Relaxed structures: BaMgAu2Zn

The Mg and Zn atoms of BaMgAu2Zn were arranged in different patterns on the sites that they share. All patterns used one cell of 15 atoms with 6 of these sites, and the atoms and the lattice relaxed.

BaMgAu2Zn (F222), I-4m2 order, relaxed in r2SCAN (VASP):
{"group": "F222", "cell": {"a": 6.193, "b": 6.212, "c": 12.399}, "sites": [["Au", "8g", 0, 0, 0.3779], ["Ba", "4a", 0, 0, 0], ["Mg", "4c", 0.25, 0.25, 0.25], ["Zn", "4d", 0.25, 0.25, 0.75]]}

BaMgAu2Zn (F222), I-4m2 order, relaxed in PBEsol (VASP):
{"group": "F222", "cell": {"a": 6.139, "b": 6.158, "c": 12.209}, "sites": [["Au", "8g", 0, 0, 0.3812], ["Ba", "4a", 0, 0, 0], ["Mg", "4c", 0.25, 0.25, 0.25], ["Zn", "4d", 0.25, 0.25, 0.75]]}

BaMgAu2Zn (F222), F222 order, relaxed in PBEsol (VASP):
{"group": "F222", "cell": {"a": 6.146, "b": 12.128, "c": 18.611}, "sites": [["Au", "8i", 0.25, 0.1323, 0.75], ["Au", "16k", 0.2418, 0.1295, 0.0839], ["Ba", "4c", 0.25, 0.25, 0.25], ["Ba", "8h", 0.25, 0.25, 0.5829], ["Mg", "4b", 0, 0, 0.5], ["Mg", "8g", 0, 0, 0.3312], ["Zn", "4a", 0, 0, 0], ["Zn", "8g", 0, 0, 0.1676]]}

BaMgAu2Zn (C2), relaxed in PBEsol (VASP):
{"group": "C2", "cell": {"a": 6.227, "b": 18.469, "c": 6.791, "beta": 117.23}, "sites": [["Au", "4c", 0.1154, 0.8314, 0.2412], ["Au", "4c", 0.119, 0.1702, 0.2395], ["Au", "4c", 0.1221, 0.4984, 0.2384], ["Ba", "2a", 0, 0.3327, 0], ["Ba", "2a", 0, 0.6685, 0], ["Ba", "2a", 0, 0.9988, 0], ["Mg", "2b", 0, 0.0841, 0.5], ["Mg", "2b", 0, 0.4135, 0.5], ["Mg", "2b", 0, 0.5857, 0.5], ["Zn", "2b", 0, 0.2508, 0.5], ["Zn", "2b", 0, 0.7509, 0.5], ["Zn", "2b", 0, 0.9148, 0.5]]}
